BaPdO3 (P6322)

BaPdO3 was derived from CaPdO3 (P6322) by replacing Ca by Ba.

Structure relaxed by HSE06 in the program VASP. Also run on that structure: SCAN (GPAW). Relaxed separately: r2SCAN (VASP) and the machine-learned potential SevenNet-0.

Computing times, on virtual CPUs of a shared Intel Xeon server
Method | k-points | One run
HSE06 (VASP) | 3×3×3 | not given
r2SCAN (VASP) | 6×6×5 | not given
SCAN (GPAW) | 6×6×5 | 5.4 min on 4 CPUs
B3PW91 (VASP) | 3×3×3 | not given
SevenNet-0 | n/a | under 1 s on 1 CPU
PBEsol+DMFT (w2dynamics) | 8×8×8 | not given
One run is the wall time to compute the 10-atom cell from scratch, at fixed geometry with those k-points, plus any analysis of its bands, orbitals and charges, which differs between methods. Semilocal runs correct the energies, forces and stresses of HSE06 (VASP) for a coarse k-mesh, and a single run's time leaves them out. DMFT's k-points and times are for primitive cells, which can have fewer atoms, and one run covers its bands and all the iterations of its loop.

The HSE06 k-mesh is coarse, which can put its gap about 0.05 eV off.

data_BaPdO3
_symmetry_space_group_name_H-M 'P6322'
_symmetry_Int_Tables_number 182
_cell_length_a 6.015
_cell_length_b 6.015
_cell_length_c 5.393
_cell_angle_alpha 90
_cell_angle_beta 90
_cell_angle_gamma 120
loop_
_atom_site_label
_atom_site_fract_x
_atom_site_fract_y
_atom_site_fract_z
O1 0 0.2466 0
Ba1 0.6667 0.3333 0.25
Pd1 0 0 0.25

Ba has 6 O at 2.68 Å; Pd has 6 O at 2.00 Å.

Property | Method and value
Band gap (eV) | HSE06 gives 3.47, r2SCAN gives 1.92, SCAN gives 2.16
Formation energy (eV/atom) | HSE06 gives −1.477, r2SCAN gives −1.648, SevenNet-0 gives −1.403
Volume per atom (Å³) | HSE06 gives 16.90, r2SCAN gives 17.08, SevenNet-0 gives 17.94
Bulk modulus (GPa) | SevenNet-0 gives 79
Harmonic-mean hole mass (m_e) | r2SCAN gives 2.23
Shear modulus (GPa) | SevenNet-0 gives 27
Debye temperature from elasticity (K) | SevenNet-0 gives 283
Highest TO phonon at Γ (cm⁻¹) | SevenNet-0 gives 582

In HSE06 the gap is indirect. Dynamical mean-field theory (PBEsol+DMFT in w2dynamics; U = 5.2 eV and J = 0.7 eV on Pd d; a static U of 8 eV on O p) describes the paramagnet at 600 K. Such results depend on U and J, and a gap is typically 0.6 eV off. The paramagnet is an insulator, whose states are 48% Pd d just below the gap and 50% just above. It has a gap of about 2.7 eV and no large unscreened d moment.

At 0 K, PBEsol in the program VASP finds it unstable, with imaginary vibration at the zone centre (down to 55i cm⁻¹).